Relaxed structures: Pb8SeTe7

A uniaxial stress strained Pb8SeTe7 along [010]. Positive strain is tensile. Indices refer to the conventional cell of the ordered crystal (C2/m). On the cubic axes of the simpler crystal in which Se and Te aren't told apart, [010] is of the type <110>. The atoms and the rest of the lattice relaxed, so that the only stress is the imposed one.

Pb8SeTe7 (C2/m), relaxed in LDA (CP2K):
{"group": "C2/m", "cell": {"a": 29.251, "b": 4.463, "c": 7.727, "beta": 95.05}, "sites": [["Pb", "4i", 0.0582, 0, 0.1753], ["Pb", "4i", 0.0605, 0.5, 0.698], ["Pb", "4i", 0.1855, 0, 0.5564], ["Pb", "4i", 0.1874, 0.5, 0.068], ["Se", "2b", 0, 0.5, 0], ["Te", "2c", 0, 0, 0.5], ["Te", "4i", 0.1211, 0.5, 0.3728], ["Te", "4i", 0.125, 0, 0.8757], ["Te", "4i", 0.249, 0.5, 0.7483]]}

Pb8SeTe7 (C2/m), -1.6% uniaxial strain along [010], relaxed in PBE (VASP):
{"group": "C2/m", "cell": {"a": 30.422, "b": 4.54, "c": 8.02, "beta": 94.52}, "sites": [["Pb", "4i", 0.0585, 0, 0.176], ["Pb", "4i", 0.0607, 0.5, 0.6969], ["Pb", "4i", 0.1857, 0, 0.5571], ["Pb", "4i", 0.1875, 0.5, 0.0673], ["Se", "2b", 0, 0.5, 0], ["Te", "2c", 0, 0, 0.5], ["Te", "4i", 0.1215, 0.5, 0.3729], ["Te", "4i", 0.1249, 0, 0.8756], ["Te", "4i", 0.2492, 0.5, 0.7484]]}

Pb8SeTe7 (C2/m), -1.6% uniaxial strain along [010], relaxed in LDA (CP2K):
{"group": "C2/m", "cell": {"a": 29.424, "b": 4.392, "c": 7.753, "beta": 94.51}, "sites": [["Pb", "4i", 0.0582, 0, 0.1751], ["Pb", "4i", 0.0606, 0.5, 0.6976], ["Pb", "4i", 0.1855, 0, 0.5563], ["Pb", "4i", 0.1874, 0.5, 0.0678], ["Se", "2b", 0, 0.5, 0], ["Te", "2c", 0, 0, 0.5], ["Te", "4i", 0.1211, 0.5, 0.3728], ["Te", "4i", 0.125, 0, 0.8756], ["Te", "4i", 0.2491, 0.5, 0.7484]]}

Pb8SeTe7 (C2/m), -0.8% uniaxial strain along [010], relaxed in PBE (VASP):
{"group": "C2/m", "cell": {"a": 30.334, "b": 4.577, "c": 8.006, "beta": 94.78}, "sites": [["Pb", "4i", 0.0585, 0, 0.1762], ["Pb", "4i", 0.0606, 0.5, 0.6972], ["Pb", "4i", 0.1857, 0, 0.5572], ["Pb", "4i", 0.1875, 0.5, 0.0674], ["Se", "2b", 0, 0.5, 0], ["Te", "2c", 0, 0, 0.5], ["Te", "4i", 0.1215, 0.5, 0.373], ["Te", "4i", 0.1249, 0, 0.8757], ["Te", "4i", 0.2492, 0.5, 0.7484]]}

Pb8SeTe7 (C2/m), -0.8% uniaxial strain along [010], relaxed in LDA (CP2K):
{"group": "C2/m", "cell": {"a": 29.338, "b": 4.428, "c": 7.74, "beta": 94.78}, "sites": [["Pb", "4i", 0.0582, 0, 0.1752], ["Pb", "4i", 0.0605, 0.5, 0.6978], ["Pb", "4i", 0.1855, 0, 0.5563], ["Pb", "4i", 0.1874, 0.5, 0.0679], ["Se", "2b", 0, 0.5, 0], ["Te", "2c", 0, 0, 0.5], ["Te", "4i", 0.1211, 0.5, 0.3728], ["Te", "4i", 0.125, 0, 0.8757], ["Te", "4i", 0.249, 0.5, 0.7484]]}

Pb8SeTe7 (C2/m), +0.8% uniaxial strain along [010], relaxed in PBE (VASP):
{"group": "C2/m", "cell": {"a": 30.164, "b": 4.65, "c": 7.978, "beta": 95.27}, "sites": [["Pb", "4i", 0.0586, 0, 0.1765], ["Pb", "4i", 0.0605, 0.5, 0.6978], ["Pb", "4i", 0.1857, 0, 0.5573], ["Pb", "4i", 0.1874, 0.5, 0.0676], ["Se", "2b", 0, 0.5, 0], ["Te", "2c", 0, 0, 0.5], ["Te", "4i", 0.1215, 0.5, 0.3731], ["Te", "4i", 0.125, 0, 0.8759], ["Te", "4i", 0.2492, 0.5, 0.7483]]}

Pb8SeTe7 (C2/m), +0.8% uniaxial strain along [010], relaxed in LDA (CP2K):
{"group": "C2/m", "cell": {"a": 29.167, "b": 4.499, "c": 7.714, "beta": 95.3}, "sites": [["Pb", "4i", 0.0582, 0, 0.1754], ["Pb", "4i", 0.0604, 0.5, 0.6983], ["Pb", "4i", 0.1855, 0, 0.5564], ["Pb", "4i", 0.1874, 0.5, 0.0681], ["Se", "2b", 0, 0.5, 0], ["Te", "2c", 0, 0, 0.5], ["Te", "4i", 0.1211, 0.5, 0.3729], ["Te", "4i", 0.125, 0, 0.8758], ["Te", "4i", 0.249, 0.5, 0.7483]]}

Pb8SeTe7 (C2/m), +1.6% uniaxial strain along [010], relaxed in PBE (VASP):
{"group": "C2/m", "cell": {"a": 30.082, "b": 4.687, "c": 7.964, "beta": 95.51}, "sites": [["Pb", "4i", 0.0586, 0, 0.1767], ["Pb", "4i", 0.0605, 0.5, 0.6981], ["Pb", "4i", 0.1856, 0, 0.5574], ["Pb", "4i", 0.1874, 0.5, 0.0677], ["Se", "2b", 0, 0.5, 0], ["Te", "2c", 0, 0, 0.5], ["Te", "4i", 0.1214, 0.5, 0.3731], ["Te", "4i", 0.125, 0, 0.8761], ["Te", "4i", 0.2491, 0.5, 0.7483]]}

Pb8SeTe7 (C2/m), +1.6% uniaxial strain along [010], relaxed in LDA (CP2K):
{"group": "C2/m", "cell": {"a": 29.085, "b": 4.535, "c": 7.701, "beta": 95.55}, "sites": [["Pb", "4i", 0.0582, 0, 0.1754], ["Pb", "4i", 0.0604, 0.5, 0.6987], ["Pb", "4i", 0.1855, 0, 0.5564], ["Pb", "4i", 0.1874, 0.5, 0.0682], ["Se", "2b", 0, 0.5, 0], ["Te", "2c", 0, 0, 0.5], ["Te", "4i", 0.121, 0.5, 0.3729], ["Te", "4i", 0.1251, 0, 0.8759], ["Te", "4i", 0.249, 0.5, 0.7482]]}

Pb8SeTe7 (C2/m), +1.6% uniaxial strain along [010], other dimensions held, relaxed in PBE (VASP):
{"group": "C2/m", "cell": {"a": 30.251, "b": 4.687, "c": 7.992, "beta": 95.03}, "sites": [["Pb", "4i", 0.0586, 0, 0.1769], ["Pb", "4i", 0.0605, 0.5, 0.698], ["Pb", "4i", 0.1856, 0, 0.5575], ["Pb", "4i", 0.1875, 0.5, 0.0675], ["Se", "2b", 0, 0.5, 0], ["Te", "2c", 0, 0, 0.5], ["Te", "4i", 0.1215, 0.5, 0.3732], ["Te", "4i", 0.1249, 0, 0.8761], ["Te", "4i", 0.2492, 0.5, 0.7483]]}

Pb8SeTe7 (C2/m), +1.6% uniaxial strain along [010], other dimensions held, relaxed in LDA (CP2K):
{"group": "C2/m", "cell": {"a": 29.246, "b": 4.535, "c": 7.728, "beta": 95.04}, "sites": [["Pb", "4i", 0.0582, 0, 0.1756], ["Pb", "4i", 0.0604, 0.5, 0.6984], ["Pb", "4i", 0.1854, 0, 0.5566], ["Pb", "4i", 0.1875, 0.5, 0.068], ["Se", "2b", 0, 0.5, 0], ["Te", "2c", 0, 0, 0.5], ["Te", "4i", 0.1211, 0.5, 0.3729], ["Te", "4i", 0.125, 0, 0.8759], ["Te", "4i", 0.2491, 0.5, 0.7483]]}
